Relaxed structures: CsHgTlCl6

In CsHgTlCl6, one Tl atom in 6 was replaced by Ga, Cd or Pb. All runs used one cell of 54 atoms, in which the atoms and the lattice relaxed.

CsHgTlCl6 (P312), relaxed in r2SCAN+rVV10:
{"group": "P312", "cell": {"a": 6.805, "c": 7.692}, "sites": [["Cl", "6l", 0.3736, 0.0076, 0.698], ["Cs", "1a", 0, 0, 0], ["Hg", "1d", "1/3", "2/3", 0.5], ["Tl", "1f", "2/3", "1/3", 0.5]]}

Ga substituting for Tl in CsHgTlCl6 (P312), 1 in 6, relaxed in r2SCAN:
{"group": "R32", "cell": {"a": 11.817, "c": 46.853}, "sites": [["Cl", "18f", 0.0736, 0.2048, 0.8668], ["Cl", "18f", 0.0863, 0.2061, 0.0325], ["Cl", "18f", 0.0876, 0.1891, 0.5297], ["Cl", "18f", 0.0876, 0.2065, 0.3659], ["Cl", "18f", 0.0895, 0.2073, 0.699], ["Cl", "18f", 0.0911, 0.2074, 0.1984], ["Cs", "18f", 0.0014, 0.6624, 0.7509], ["Ga", "3b", 0, 0, 0.5], ["Hg", "9d", 0, 0.3342, 0], ["Hg", "9e", 0, 0.3237, 0.5], ["Tl", "3a", 0, 0, 0], ["Tl", "6c", 0, 0, 0.166], ["Tl", "6c", 0, 0, 0.3332]]}

Ga substituting for Tl in CsHgTlCl6 (P312), 1 in 6, relaxed in PBEsol:
{"group": "R32", "cell": {"a": 11.766, "c": 45.821}, "sites": [["Cl", "18f", 0.0724, 0.2044, 0.8674], ["Cl", "18f", 0.0845, 0.2059, 0.0332], ["Cl", "18f", 0.0858, 0.2061, 0.3665], ["Cl", "18f", 0.0864, 0.1891, 0.5303], ["Cl", "18f", 0.0868, 0.2068, 0.6998], ["Cl", "18f", 0.0876, 0.2068, 0.1992], ["Cs", "18f", 0.0012, 0.6633, 0.7508], ["Ga", "3b", 0, 0, 0.5], ["Hg", "9d", 0, 0.334, 0], ["Hg", "9e", 0, 0.3238, 0.5], ["Tl", "3a", 0, 0, 0], ["Tl", "6c", 0, 0, 0.166], ["Tl", "6c", 0, 0, 0.3332]]}

Ga substituting for Tl in CsHgTlCl6 (P312), 1 in 6, relaxed in r2SCAN+rVV10:
{"group": "R32", "cell": {"a": 11.713, "c": 46.105}, "sites": [["Cl", "18f", 0.0727, 0.2051, 0.8678], ["Cl", "18f", 0.0866, 0.2065, 0.0332], ["Cl", "18f", 0.0882, 0.2072, 0.3666], ["Cl", "18f", 0.0886, 0.1898, 0.5302], ["Cl", "18f", 0.0918, 0.2083, 0.6994], ["Cl", "18f", 0.0929, 0.208, 0.1987], ["Cs", "18f", 0.0014, 0.6616, 0.7509], ["Ga", "3b", 0, 0, 0.5], ["Hg", "9d", 0, 0.3343, 0], ["Hg", "9e", 0, 0.3239, 0.5], ["Tl", "3a", 0, 0, 0], ["Tl", "6c", 0, 0, 0.1657], ["Tl", "6c", 0, 0, 0.3333]]}

Cd substituting for Tl in CsHgTlCl6 (P312), 1 in 6, spin-polarized, relaxed in r2SCAN:
{"group": "R32", "cell": {"a": 11.875, "c": 46.85}, "sites": [["Cd", "3a", 0, 0, 0], ["Cl", "18f", 0.0795, 0.2024, 0.3622], ["Cl", "18f", 0.0809, 0.2039, 0.5329], ["Cl", "18f", 0.0835, 0.2081, 0.0325], ["Cl", "18f", 0.0852, 0.2068, 0.7032], ["Cl", "18f", 0.0883, 0.2057, 0.1974], ["Cl", "18f", 0.0892, 0.2077, 0.8671], ["Cs", "18f", 0.0024, 0.6796, 0.4164], ["Hg", "9d", 0, 0.3255, 0], ["Hg", "9e", 0, 0.3368, 0.5], ["Tl", "3b", 0, 0, 0.5], ["Tl", "6c", 0, 0, 0.1646], ["Tl", "6c", 0, 0, 0.3273]]}

Cd substituting for Tl in CsHgTlCl6 (P312), 1 in 6, spin-polarized, relaxed in PBEsol:
{"group": "R32", "cell": {"a": 11.821, "c": 45.883}, "sites": [["Cd", "3a", 0, 0, 0], ["Cl", "18f", 0.0777, 0.2029, 0.3634], ["Cl", "18f", 0.0786, 0.2055, 0.0333], ["Cl", "18f", 0.0804, 0.2041, 0.5334], ["Cl", "18f", 0.0856, 0.2069, 0.7029], ["Cl", "18f", 0.0861, 0.2059, 0.1989], ["Cl", "18f", 0.0864, 0.2065, 0.867], ["Cs", "18f", 0.0015, 0.6753, 0.5836], ["Hg", "9d", 0, 0.3262, 0], ["Hg", "9e", 0, 0.3357, 0.5], ["Tl", "3b", 0, 0, 0.5], ["Tl", "6c", 0, 0, 0.1658], ["Tl", "6c", 0, 0, 0.3282]]}

Cd substituting for Tl in CsHgTlCl6 (P312), 1 in 6, spin-polarized, relaxed in r2SCAN+rVV10:
{"group": "R32", "cell": {"a": 11.775, "c": 46.04}, "sites": [["Cd", "3a", 0, 0, 0], ["Cl", "18f", 0.0806, 0.2041, 0.5336], ["Cl", "18f", 0.0811, 0.2028, 0.3626], ["Cl", "18f", 0.0834, 0.207, 0.7041], ["Cl", "18f", 0.0849, 0.2087, 0.0331], ["Cl", "18f", 0.0896, 0.206, 0.198], ["Cl", "18f", 0.0898, 0.2085, 0.8679], ["Cs", "18f", 0.0029, 0.6804, 0.4163], ["Hg", "9d", 0, 0.3258, 0], ["Hg", "9e", 0, 0.3372, 0.5], ["Tl", "3b", 0, 0, 0.5], ["Tl", "6c", 0, 0, 0.1644], ["Tl", "6c", 0, 0, 0.3271]]}

Pb substituting for Tl in CsHgTlCl6 (P312), 1 in 6, spin-polarized, relaxed in r2SCAN:
{"group": "R32", "cell": {"a": 11.94, "c": 46.775}, "sites": [["Cl", "18f", 0.082, 0.2119, 0.5339], ["Cl", "18f", 0.084, 0.2047, 0.3655], ["Cl", "18f", 0.0847, 0.2052, 0.6994], ["Cl", "18f", 0.0848, 0.2046, 0.1988], ["Cl", "18f", 0.0855, 0.2053, 0.0324], ["Cl", "18f", 0.0902, 0.2059, 0.8659], ["Cs", "18f", 0.0005, 0.6641, 0.0831], ["Hg", "9d", 0, 0.3326, 0], ["Hg", "9e", 0, 0.3387, 0.5], ["Pb", "3b", 0, 0, 0.5], ["Tl", "3a", 0, 0, 0], ["Tl", "6c", 0, 0, 0.1663], ["Tl", "6c", 0, 0, 0.3329]]}

Pb substituting for Tl in CsHgTlCl6 (P312), 1 in 6, spin-polarized, relaxed in PBEsol:
{"group": "R32", "cell": {"a": 11.88, "c": 45.82}, "sites": [["Cl", "18f", 0.0807, 0.2119, 0.0344], ["Cl", "18f", 0.0821, 0.2043, 0.6998], ["Cl", "18f", 0.0825, 0.2045, 0.8662], ["Cl", "18f", 0.0825, 0.2048, 0.2], ["Cl", "18f", 0.0837, 0.2051, 0.533], ["Cl", "18f", 0.089, 0.2054, 0.3662], ["Cs", "18f", 0.0002, 0.6647, 0.583], ["Hg", "9d", 0, 0.3386, 0], ["Hg", "9e", 0, 0.3328, 0.5], ["Pb", "3a", 0, 0, 0], ["Tl", "3b", 0, 0, 0.5], ["Tl", "6c", 0, 0, 0.167], ["Tl", "6c", 0, 0, 0.3333]]}

Pb substituting for Tl in CsHgTlCl6 (P312), 1 in 6, spin-polarized, relaxed in r2SCAN+rVV10:
{"group": "R32", "cell": {"a": 11.828, "c": 46.068}, "sites": [["Cl", "18f", 0.082, 0.2122, 0.0346], ["Cl", "18f", 0.0844, 0.2056, 0.2003], ["Cl", "18f", 0.085, 0.205, 0.866], ["Cl", "18f", 0.0852, 0.2051, 0.6995], ["Cl", "18f", 0.0873, 0.2063, 0.5329], ["Cl", "18f", 0.0923, 0.2068, 0.3663], ["Cs", "18f", 0.0006, 0.6633, 0.583], ["Hg", "9d", 0, 0.3389, 0], ["Hg", "9e", 0, 0.3324, 0.5], ["Pb", "3a", 0, 0, 0], ["Tl", "3b", 0, 0, 0.5], ["Tl", "6c", 0, 0, 0.1673], ["Tl", "6c", 0, 0, 0.3337]]}
